Relaxed structures: Mn2AlB2

In Mn2AlB2, one B atom in 10 was replaced by N, P or Ga. All runs used one cell of 25 atoms, in which the atoms and the lattice relaxed.

Mn2AlB2 (started in Cmmm), spin-polarized, relaxed in HSE06 (doubtful):
{"group": "C2/m", "cell": {"a": 2.966, "b": 11.016, "c": 3.164, "beta": 90.06}, "sites": [["Al", "2d", 0, 0.5, 0.5], ["B", "4h", 0, 0.2904, 0.5], ["Mn", "4g", 0, 0.1435, 0]]}

N substituting for B in Mn2AlB2 (Cmmm), 1 in 10, spin-polarized, relaxed in r2SCAN:
25
Lattice="2.8857 0 -6.1323 -1.4428 5.6037 3.0662 5.7925 0 3.077" pbc="T T T"
Al 4.3 0.013 -4.616
Mn 2.941 1.662 -3.057
Mn 1.443 3.98 -3.066
Mn 5.805 1.557 -2.943
Al 1.432 0.015 -1.554
B 1.41 2.336 -1.576
Al 4.339 0.025 -1.528
Al 7.246 0.015 -1.501
B 4.339 2.323 -1.528
B 7.268 2.336 -1.479
B 2.878 3.299 -1.546
B 5.8 3.299 -1.509
Mn 2.873 1.557 -0.113
Mn 1.416 4.013 -0.057
Mn 4.326 4.041 -0.05
Mn 0 1.68 0
Mn 5.737 1.662 0.001
B 1.523 2.327 1.54
B 4.27 2.327 1.537
N 2.896 2.912 1.539
B 5.73 3.296 1.513
Al 4.379 0.013 1.561
B 0.062 3.296 1.564
Mn 1.466 4.041 3.127
Mn 4.376 4.013 3.134

N substituting for B in Mn2AlB2 (Cmmm), 1 in 10, spin-polarized, relaxed in PBEsol:
25
Lattice="2.8201 0 -5.6617 -1.4101 5.5638 2.8308 5.6547 0 2.838" pbc="T T T"
Al 4.237 0.001 -4.25
Mn 5.652 1.616 -2.788
Mn 2.829 1.655 -2.839
Mn 1.41 3.944 -2.831
Al 1.414 0.005 -1.425
Al 4.237 0.034 -1.412
Al 7.061 0.005 -1.398
B 1.404 2.297 -1.427
B 4.237 2.297 -1.412
B 7.071 2.297 -1.397
B 2.827 3.293 -1.441
B 5.648 3.293 -1.383
Mn 0 1.649 0
Mn 2.823 1.616 -0.035
Mn 5.646 1.655 0.015
Mn 1.429 3.933 -0.02
Mn 4.216 3.922 0.015
Al 4.237 0.001 1.427
B 1.453 2.292 1.41
B 4.202 2.292 1.428
N 2.827 3.094 1.419
B 0.022 3.295 1.409
B 5.632 3.295 1.429
Mn 1.439 3.922 2.823
Mn 4.226 3.933 2.858

N substituting for B in Mn2AlB2 (Cmmm), 1 in 10, spin-polarized, relaxed in HSE06 (doubtful):
25
Lattice="2.9297 0 -6.6998 -1.4648 5.5487 3.3499 5.8669 0 3.3553" pbc="T T T"
Al 4.395 0.006 -5.018
Mn 2.939 1.593 -3.355
Mn 5.88 1.524 -3.279
Mn 1.465 3.973 -3.35
Al 4.398 0.013 -1.672
B 1.407 2.381 -1.671
B 4.398 2.363 -1.672
B 7.389 2.381 -1.673
B 2.904 3.18 -1.669
B 5.893 3.18 -1.675
Mn 2.917 1.524 -0.065
Mn 4.415 4.002 -0.051
Mn 0 1.594 0
Mn 5.858 1.593 0.011
Mn 1.435 4.01 -0.048
Al 4.402 0.006 1.673
B 1.584 2.351 1.682
B 4.283 2.351 1.674
N 2.933 3.02 1.678
B 0.089 3.218 1.679
B 5.778 3.218 1.676
Al 0.003 5.546 1.677
Al 5.864 5.546 1.679
Mn 1.452 4.002 3.406
Mn 4.432 4.01 3.404

P substituting for B in Mn2AlB2 (Cmmm), 1 in 10, spin-polarized, relaxed in r2SCAN (doubtful):
25
Lattice="2.9664 0 -5.966 -1.4832 5.6078 2.983 5.9317 0 2.9824" pbc="T T T"
Mn 2.939 1.616 -2.977
Mn 5.943 1.653 -2.98
Mn 1.483 3.945 -2.983
Al 4.449 0.133 -1.492
B 1.482 2.334 -1.495
B 4.449 2.327 -1.492
B 7.417 2.334 -1.488
B 2.962 3.263 -1.497
B 5.936 3.263 -1.487
Al 2.951 5.592 -1.498
Mn 4.503 3.953 -0.056
Mn 0 1.641 0
Mn 5.959 1.616 -0.007
Mn 2.956 1.653 -0.004
Mn 1.425 4 -0.028
Al 5.939 5.605 1.442
B 1.406 2.243 1.499
B 4.525 2.243 1.483
B -0.011 3.269 1.495
B 5.942 3.269 1.487
P 2.966 3.408 1.491
Al -0.008 5.605 1.54
Mn 1.429 3.953 3.038
Mn 4.507 4 3.01
Al 2.98 5.592 4.48

P substituting for B in Mn2AlB2 (Cmmm), 1 in 10, spin-polarized, relaxed in PBEsol:
25
Lattice="2.9179 0 -5.621 -1.459 5.6002 2.8105 5.8386 0 2.8119" pbc="T T T"
Mn 2.898 1.644 -2.803
Mn 5.845 1.638 -2.804
Mn 1.459 3.951 -2.811
Al 1.449 0.004 -1.4
Al 7.308 0.004 -1.409
Al 4.378 0.132 -1.405
B 1.459 2.306 -1.403
B 7.297 2.306 -1.406
B 4.378 2.355 -1.405
B 2.901 3.285 -1.399
B 5.855 3.285 -1.41
Al 2.904 5.58 -1.394
Mn 0 1.62 0
Mn 2.911 1.638 -0.005
Mn 5.859 1.644 -0.006
Mn 1.388 3.965 -0.014
Mn 4.453 3.974 -0.019
B 1.378 2.21 1.414
B 4.461 2.21 1.397
B -0.012 3.272 1.42
B 5.851 3.272 1.392
P 2.919 3.385 1.406
Mn 1.386 3.974 2.831
Mn 4.451 3.965 2.826
Al 2.935 5.58 4.206

Ga substituting for B in Mn2AlB2 (Cmmm), 1 in 10, spin-polarized, relaxed in r2SCAN:
25
Lattice="3.0203 0 -6.0753 -1.5101 5.6316 3.0376 6.044 0 3.0396" pbc="T T T"
Mn 6.061 1.579 -3.026
Mn 2.993 1.665 -3.012
Mn 1.51 3.995 -3.038
B 6.071 3.28 -1.574
Al 1.536 0.006 -1.517
Al 7.528 0.006 -1.518
Al 4.532 0.17 -1.518
B 1.506 2.323 -1.521
B 7.558 2.323 -1.515
B 4.532 2.366 -1.518
B 2.993 3.28 -1.462
Al 2.977 5.619 -1.456
Mn 1.376 4.001 -0.096
Mn 4.665 4.034 -0.108
Mn 0 1.618 0
Mn 3.003 1.579 -0.01
Mn 6.071 1.665 -0.024
B 1.4 2.204 1.541
B 4.644 2.204 1.499
B 0.009 3.273 1.548
B 6.035 3.273 1.492
Ga 3.022 3.463 1.52
Mn 1.379 4.034 3.148
Mn 4.668 4.001 3.136
Al 3.067 5.619 4.496

Ga substituting for B in Mn2AlB2 (Cmmm), 1 in 10, spin-polarized, relaxed in PBEsol:
25
Lattice="2.9464 0 -5.6461 -1.4732 5.559 2.823 5.9105 0 2.8321" pbc="T T T"
Mn 2.927 1.614 -2.815
Mn 5.928 1.555 -2.795
Mn 1.473 3.911 -2.823
B 5.933 3.265 -1.46
Al 1.466 0.004 -1.395
Al 7.391 0.004 -1.419
Al 4.428 0.17 -1.407
B 1.475 2.291 -1.395
B 7.382 2.291 -1.419
B 4.428 2.357 -1.407
B 2.924 3.265 -1.354
Al 2.925 5.527 -1.363
Mn 4.607 3.976 -0.057
Mn 0 1.603 0
Mn 2.929 1.555 -0.019
Mn 5.93 1.614 0.001
Mn 1.314 3.961 -0.048
B 1.376 2.182 1.428
B 4.534 2.182 1.404
B -0.007 3.246 1.44
B 5.918 3.246 1.392
Ga 2.955 3.424 1.416
Mn 1.303 3.976 2.889
Mn 4.596 3.961 2.881
Al 2.985 5.527 4.195

Ga substituting for B in Mn2AlB2 (Cmmm), 1 in 10, spin-polarized, relaxed in HSE06 (doubtful):
25
Lattice="3.0977 0 -6.7322 -1.5488 5.5524 3.3661 6.182 0 3.3599" pbc="T T T"
Al 4.591 0.005 -4.993
Mn 3.037 1.585 -3.353
Mn 1.549 3.986 -3.366
Mn 6.222 1.508 -3.322
Al 1.54 0.003 -1.669
Al 7.74 0.003 -1.703
Al 4.64 0.153 -1.686
B 1.583 2.388 -1.687
B 4.64 2.4 -1.686
B 7.697 2.388 -1.685
B 3.103 3.178 -1.655
B 6.177 3.178 -1.717
Mn 3.058 1.508 -0.051
Mn 1.431 3.992 -0.056
Mn 4.752 4.019 -0.08
Mn 0 1.55 0
Mn 6.243 1.585 -0.019
Al 4.689 0.005 1.621
B 1.352 2.234 1.697
B 4.83 2.234 1.663
B -0.052 3.155 1.696
B 6.234 3.155 1.664
Ga 3.091 3.301 1.68
Mn 1.43 4.019 3.44
Mn 4.751 3.992 3.416
